Relaxed structures: MgSiP2

In MgSiP2, every P atom was replaced by N or Sb. Each began in the structure of MgSiP2, and the atoms and the lattice relaxed within its symmetry.

MgSiSb2 (I-42d), relaxed in r2SCAN (VASP):
{"group": "I-42d", "cell": {"a": 6.39, "c": 11.867}, "sites": [["Mg", "4a", 0, 0, 0], ["Sb", "8d", 0.2203, 0.75, 0.625], ["Si", "4b", 0, 0, 0.5]]}

MgSiSb2 (I-42d), relaxed in LDA (GPAW):
{"group": "I-42d", "cell": {"a": 6.31, "c": 11.649}, "sites": [["Mg", "4a", 0, 0, 0], ["Sb", "8d", 0.2205, 0.75, 0.625], ["Si", "4b", 0, 0, 0.5]]}
